Relaxed structures: K2PtBr4

Biaxial strain was applied to K2PtBr4 in the (001) plane. Positive strain is tensile. Indices refer to the conventional cell of the ordered crystal (P4/mmm). The atoms and the rest of the lattice relaxed, so that the only stress is the imposed one.

K2PtBr4 (P4/mmm), relaxed in r2SCAN (VASP):
{"group": "P4/mmm", "cell": {"a": 7.407, "c": 4.334}, "sites": [["Br", "4j", 0.2343, 0.2343, 0], ["K", "2e", 0, 0.5, 0.5], ["Pt", "1a", 0, 0, 0]]}

K2PtBr4 (P4/mmm), relaxed in LAK (VASP):
{"group": "P4/mmm", "cell": {"a": 7.406, "c": 4.284}, "sites": [["Br", "4j", 0.2372, 0.2372, 0], ["K", "2e", 0, 0.5, 0.5], ["Pt", "1a", 0, 0, 0]]}

K2PtBr4 (P4/mmm), -2% biaxial strain in the (001) plane, relaxed in r2SCAN (VASP):
{"group": "P4/mmm", "cell": {"a": 7.259, "c": 4.391}, "sites": [["Br", "4j", 0.2386, 0.2386, 0], ["K", "2e", 0, 0.5, 0.5], ["Pt", "1a", 0, 0, 0]]}

K2PtBr4 (P4/mmm), -2% biaxial strain in the (001) plane, relaxed in PBEsol (VASP):
{"group": "P4/mmm", "cell": {"a": 7.167, "c": 4.398}, "sites": [["Br", "4j", 0.2397, 0.2397, 0], ["K", "2e", 0, 0.5, 0.5], ["Pt", "1a", 0, 0, 0]]}

K2PtBr4 (P4/mmm), -2% biaxial strain in the (001) plane, relaxed in LAK (VASP):
{"group": "P4/mmm", "cell": {"a": 7.257, "c": 4.345}, "sites": [["Br", "4j", 0.2414, 0.2414, 0], ["K", "2e", 0, 0.5, 0.5], ["Pt", "1a", 0, 0, 0]]}

K2PtBr4 (P4/mmm), -1% biaxial strain in the (001) plane, relaxed in r2SCAN (VASP):
{"group": "P4/mmm", "cell": {"a": 7.333, "c": 4.362}, "sites": [["Br", "4j", 0.2364, 0.2364, 0], ["K", "2e", 0, 0.5, 0.5], ["Pt", "1a", 0, 0, 0]]}

K2PtBr4 (P4/mmm), -1% biaxial strain in the (001) plane, relaxed in PBEsol (VASP):
{"group": "P4/mmm", "cell": {"a": 7.24, "c": 4.368}, "sites": [["Br", "4j", 0.2374, 0.2374, 0], ["K", "2e", 0, 0.5, 0.5], ["Pt", "1a", 0, 0, 0]]}

K2PtBr4 (P4/mmm), -1% biaxial strain in the (001) plane, relaxed in LAK (VASP):
{"group": "P4/mmm", "cell": {"a": 7.331, "c": 4.314}, "sites": [["Br", "4j", 0.2393, 0.2393, 0], ["K", "2e", 0, 0.5, 0.5], ["Pt", "1a", 0, 0, 0]]}

K2PtBr4 (P4/mmm), +1% biaxial strain in the (001) plane, relaxed in r2SCAN (VASP):
{"group": "P4/mmm", "cell": {"a": 7.481, "c": 4.308}, "sites": [["Br", "4j", 0.2322, 0.2322, 0], ["K", "2e", 0, 0.5, 0.5], ["Pt", "1a", 0, 0, 0]]}

K2PtBr4 (P4/mmm), +1% biaxial strain in the (001) plane, relaxed in PBEsol (VASP):
{"group": "P4/mmm", "cell": {"a": 7.386, "c": 4.311}, "sites": [["Br", "4j", 0.2331, 0.2331, 0], ["K", "2e", 0, 0.5, 0.5], ["Pt", "1a", 0, 0, 0]]}

K2PtBr4 (P4/mmm), +1% biaxial strain in the (001) plane, relaxed in LAK (VASP):
{"group": "P4/mmm", "cell": {"a": 7.479, "c": 4.256}, "sites": [["Br", "4j", 0.2352, 0.2352, 0], ["K", "2e", 0, 0.5, 0.5], ["Pt", "1a", 0, 0, 0]]}

K2PtBr4 (P4/mmm), +2% biaxial strain in the (001) plane, relaxed in r2SCAN (VASP):
{"group": "P4/mmm", "cell": {"a": 7.555, "c": 4.283}, "sites": [["Br", "4j", 0.23, 0.23, 0], ["K", "2e", 0, 0.5, 0.5], ["Pt", "1a", 0, 0, 0]]}

K2PtBr4 (P4/mmm), +2% biaxial strain in the (001) plane, relaxed in PBEsol (VASP):
{"group": "P4/mmm", "cell": {"a": 7.459, "c": 4.284}, "sites": [["Br", "4j", 0.2309, 0.2309, 0], ["K", "2e", 0, 0.5, 0.5], ["Pt", "1a", 0, 0, 0]]}

K2PtBr4 (P4/mmm), +2% biaxial strain in the (001) plane, relaxed in LAK (VASP):
{"group": "P4/mmm", "cell": {"a": 7.553, "c": 4.231}, "sites": [["Br", "4j", 0.2331, 0.2331, 0], ["K", "2e", 0, 0.5, 0.5], ["Pt", "1a", 0, 0, 0]]}

K2PtBr4 (P4/mmm), +2% biaxial strain in the (001) plane, other dimensions held, relaxed in r2SCAN (VASP):
{"group": "P4/mmm", "cell": {"a": 7.555, "c": 4.334}, "sites": [["Br", "4j", 0.23, 0.23, 0], ["K", "2e", 0, 0.5, 0.5], ["Pt", "1a", 0, 0, 0]]}

K2PtBr4 (P4/mmm), +2% biaxial strain in the (001) plane, other dimensions held, relaxed in PBEsol (VASP):
{"group": "P4/mmm", "cell": {"a": 7.459, "c": 4.339}, "sites": [["Br", "4j", 0.2309, 0.2309, 0], ["K", "2e", 0, 0.5, 0.5], ["Pt", "1a", 0, 0, 0]]}

K2PtBr4 (P4/mmm), +2% biaxial strain in the (001) plane, other dimensions held, relaxed in LAK (VASP):
{"group": "P4/mmm", "cell": {"a": 7.553, "c": 4.285}, "sites": [["Br", "4j", 0.2331, 0.2331, 0], ["K", "2e", 0, 0.5, 0.5], ["Pt", "1a", 0, 0, 0]]}
